Crystal record: NbMo3Se8 (Imm2)

This crystal was modelled from WMo3Se8 (Imm2; itself made from MoSe2 by substitution) by replacing W by Nb.

How was it computed?
VASP relaxed the cell in PBE+D3(BJ), with PBE PAW potentials (Se, Nb_sv, Mo_sv), a 450 eV cutoff, Gaussian smearing of 0.1 eV.

Computing times, on virtual CPUs of a shared server
Method | k-points | One run
PBE+D3(BJ) (VASP) | 9×9×9 | 3.6 min on 8 CPUs
One run is the wall time to compute the 12-atom cell from scratch, at fixed geometry with those k-points, plus any analysis of its bands, orbitals and charges, which differs between methods.

The density of states is a broadened average over interpolated bands, and can be 20% or more from the value at the Fermi level itself. The orbitals' densities at the program's own Fermi level add up to more than the PBE+D3(BJ) density of states. Two such values in three are over 10% too low, and some by half.

Where are the atoms?
The crystal is orthorhombic (Imm2). Its primitive cell in fractional coordinates:
a, b, c = 3.318, 5.747, 12.998 Å; α, β, γ = 77.23°, 97.33°, 90°
Se 0.0663 0.2632 0.1326
Se 0.316 0.3506 0.6321
Se 0.9337 0.3958 0.8674
Se 0.184 0.4828 0.368
Se 0.5679 0.7688 0.1358
Se 0.816 0.8508 0.632
Se 0.4321 0.9045 0.8642
Se 0.684 0.9827 0.3679
Mo 0.5 0.1635 0
Mo 0.75 0.5834 0.5
Mo 0.25 0.0834 0.5
Nb 0 0.6703 0

What does the calculation predict?
Property | PBE+D3(BJ)
Formation energy (eV/atom) | −0.715
Volume per atom (Å³) | 19.97
Density of states within 0.4 eV of E_F (states/eV per atom) | 0.28

It has no band gap in PBE+D3(BJ), and the states at the Fermi level are mainly Mo d, Se p and Nb d. Local-orbital rev-vdW-DF2 in the program CP2K disagrees on the volume per atom, giving 21.38 Å³.